Triclinic SrAl2Ga2S7 from first principles

This crystal was built from SrGa4O7 (C2/c) by replacing O by S, then replacing 50% of the Ga by Al in an ordered pattern.

We optimised the atoms and lattice with plane-wave HSE06 in our DFT code, keeping the symmetry. For comparison we relaxed it with r2SCAN (our DFT code) and the machine-learned potential SevenNet-l3i5.

Computing times, on virtual CPUs of a shared AMD EPYC server
Method | k-points | One run
HSE06 (our DFT code) | 2×2×2 | 82 s on 2 CPUs
r2SCAN (our DFT code) | 3×3×3 | 94 s on 2 CPUs
r2SCAN+rVV10 (our DFT code) | 3×3×3 | 60 s on 2 CPUs
CAM-B3LYP (VASP) | 2×2×2 | not given
SevenNet-l3i5 | n/a | under 1 s on 1 CPU
One run is the wall time to compute the 24-atom cell from scratch, at fixed geometry with those k-points, plus any analysis of its bands, orbitals and charges, which differs between methods. Semilocal runs correct the energies, forces and stresses of HSE06 (our DFT code) for a coarse k-mesh, and a single run's time leaves them out.

The formation energy's elemental references include the S8 molecule. The HSE06 k-mesh is coarse, which can put its gap about 0.1 eV off.

Triclinic, P-1 (No. 2), with a = 6.828 Å, b = 9.898 Å, c = 9.899 Å, α = 66.9°, β = 76.4°, γ = 76.5°
S 2i (0.250, 0.461, 0.542), 2i (0.468, 0.166, 0.063), 2i (0.967, 0.065, 0.161), 2i (0.117, 0.609, 0.135), 2i (0.615, 0.138, 0.609), 2i (0.624, 0.404, 0.230), 2i (0.119, 0.228, 0.409)
Ga 2i (0.276, 0.442, 0.319), 2i (0.220, 0.085, 0.263)
Al 2i (0.224, 0.681, 0.560), 2i (0.720, 0.261, 0.085)
Sr 2i (0.249, 0.174, 0.826)

Property | HSE06 | r2SCAN | SevenNet-l3i5
Band gap (eV) | 3.30 | 2.73 | n/a
Formation energy (eV/atom) | −1.241 | −1.306 | −1.100
Volume per atom (Å³) | 24.61 | 24.49 | 25.00

In HSE06 the gap is direct. CAM-B3LYP typically makes a semiconductor's gap 2.5 eV too wide. The hybrid CAM-B3LYP in the program VASP disagrees on the band gap, giving 6.24 eV.

At 0 K, HSE06 finds no imaginary vibration at the zone centre.